Relaxed structures: Ti2TaVSi4

A uniaxial stress strained Ti2TaVSi4 along [010]. Positive strain is tensile. Indices refer to the conventional cell of the ordered crystal (Pmmm). The atoms and the rest of the lattice relaxed, so that the only stress is the imposed one.

Ti2TaVSi4 (Pmmm), relaxed in r2SCAN (VASP):
{"group": "Pmmm", "cell": {"a": 3.514, "b": 4.393, "c": 7.447}, "sites": [["Si", "2q", 0, 0, 0.242], ["Si", "2t", 0.5, 0.5, 0.2434], ["Ta", "1d", 0.5, 0, 0.5], ["Ti", "1b", 0.5, 0, 0], ["Ti", "1g", 0, 0.5, 0.5], ["V", "1e", 0, 0.5, 0]]}

Ti2TaVSi4 (Pmmm), relaxed in PBEsol (Quantum ESPRESSO):
{"group": "Pmmm", "cell": {"a": 3.49, "b": 4.341, "c": 7.445}, "sites": [["Si", "2q", 0, 0, 0.2415], ["Si", "2t", 0.5, 0.5, 0.2431], ["Ta", "1d", 0.5, 0, 0.5], ["Ti", "1b", 0.5, 0, 0], ["Ti", "1g", 0, 0.5, 0.5], ["V", "1e", 0, 0.5, 0]]}

Ti2TaVSi4 (Pmmm), -1.5% uniaxial strain along [010], relaxed in r2SCAN (VASP):
{"group": "Pmmm", "cell": {"a": 3.52, "b": 4.327, "c": 7.485}, "sites": [["Si", "2q", 0, 0, 0.242], ["Si", "2t", 0.5, 0.5, 0.2433], ["Ta", "1d", 0.5, 0, 0.5], ["Ti", "1b", 0.5, 0, 0], ["Ti", "1g", 0, 0.5, 0.5], ["V", "1e", 0, 0.5, 0]]}

Ti2TaVSi4 (Pmmm), -1.5% uniaxial strain along [010], relaxed in PBEsol (Quantum ESPRESSO):
{"group": "Pmmm", "cell": {"a": 3.5, "b": 4.276, "c": 7.476}, "sites": [["Si", "2q", 0, 0, 0.2413], ["Si", "2t", 0.5, 0.5, 0.243], ["Ta", "1d", 0.5, 0, 0.5], ["Ti", "1b", 0.5, 0, 0], ["Ti", "1g", 0, 0.5, 0.5], ["V", "1e", 0, 0.5, 0]]}

Ti2TaVSi4 (Pmmm), -0.75% uniaxial strain along [010], relaxed in r2SCAN (VASP):
{"group": "Pmmm", "cell": {"a": 3.517, "b": 4.36, "c": 7.468}, "sites": [["Si", "2q", 0, 0, 0.242], ["Si", "2t", 0.5, 0.5, 0.2433], ["Ta", "1d", 0.5, 0, 0.5], ["Ti", "1b", 0.5, 0, 0], ["Ti", "1g", 0, 0.5, 0.5], ["V", "1e", 0, 0.5, 0]]}

Ti2TaVSi4 (Pmmm), -0.75% uniaxial strain along [010], relaxed in PBEsol (Quantum ESPRESSO):
{"group": "Pmmm", "cell": {"a": 3.495, "b": 4.309, "c": 7.46}, "sites": [["Si", "2q", 0, 0, 0.2414], ["Si", "2t", 0.5, 0.5, 0.2431], ["Ta", "1d", 0.5, 0, 0.5], ["Ti", "1b", 0.5, 0, 0], ["Ti", "1g", 0, 0.5, 0.5], ["V", "1e", 0, 0.5, 0]]}

Ti2TaVSi4 (Pmmm), +0.75% uniaxial strain along [010], relaxed in r2SCAN (VASP):
{"group": "Pmmm", "cell": {"a": 3.513, "b": 4.426, "c": 7.428}, "sites": [["Si", "2q", 0, 0, 0.242], ["Si", "2t", 0.5, 0.5, 0.2434], ["Ta", "1d", 0.5, 0, 0.5], ["Ti", "1b", 0.5, 0, 0], ["Ti", "1g", 0, 0.5, 0.5], ["V", "1e", 0, 0.5, 0]]}

Ti2TaVSi4 (Pmmm), +0.75% uniaxial strain along [010], relaxed in PBEsol (Quantum ESPRESSO):
{"group": "Pmmm", "cell": {"a": 3.487, "b": 4.374, "c": 7.429}, "sites": [["Si", "2q", 0, 0, 0.2415], ["Si", "2t", 0.5, 0.5, 0.2432], ["Ta", "1d", 0.5, 0, 0.5], ["Ti", "1b", 0.5, 0, 0], ["Ti", "1g", 0, 0.5, 0.5], ["V", "1e", 0, 0.5, 0]]}

Ti2TaVSi4 (Pmmm), +1.5% uniaxial strain along [010], relaxed in r2SCAN (VASP):
{"group": "Pmmm", "cell": {"a": 3.51, "b": 4.459, "c": 7.412}, "sites": [["Si", "2q", 0, 0, 0.2421], ["Si", "2t", 0.5, 0.5, 0.2434], ["Ta", "1d", 0.5, 0, 0.5], ["Ti", "1b", 0.5, 0, 0], ["Ti", "1g", 0, 0.5, 0.5], ["V", "1e", 0, 0.5, 0]]}

Ti2TaVSi4 (Pmmm), +1.5% uniaxial strain along [010], relaxed in PBEsol (Quantum ESPRESSO):
{"group": "Pmmm", "cell": {"a": 3.484, "b": 4.406, "c": 7.412}, "sites": [["Si", "2q", 0, 0, 0.2416], ["Si", "2t", 0.5, 0.5, 0.2433], ["Ta", "1d", 0.5, 0, 0.5], ["Ti", "1b", 0.5, 0, 0], ["Ti", "1g", 0, 0.5, 0.5], ["V", "1e", 0, 0.5, 0]]}

Ti2TaVSi4 (Pmmm), +1.5% uniaxial strain along [010], other dimensions held, relaxed in r2SCAN (VASP):
{"group": "Pmmm", "cell": {"a": 3.514, "b": 4.459, "c": 7.448}, "sites": [["Si", "2q", 0, 0, 0.2422], ["Si", "2t", 0.5, 0.5, 0.2434], ["Ta", "1d", 0.5, 0, 0.5], ["Ti", "1b", 0.5, 0, 0], ["Ti", "1g", 0, 0.5, 0.5], ["V", "1e", 0, 0.5, 0]]}

Ti2TaVSi4 (Pmmm), +1.5% uniaxial strain along [010], other dimensions held, relaxed in PBEsol (Quantum ESPRESSO):
{"group": "Pmmm", "cell": {"a": 3.49, "b": 4.406, "c": 7.445}, "sites": [["Si", "2q", 0, 0, 0.2417], ["Si", "2t", 0.5, 0.5, 0.2433], ["Ta", "1d", 0.5, 0, 0.5], ["Ti", "1b", 0.5, 0, 0], ["Ti", "1g", 0, 0.5, 0.5], ["V", "1e", 0, 0.5, 0]]}
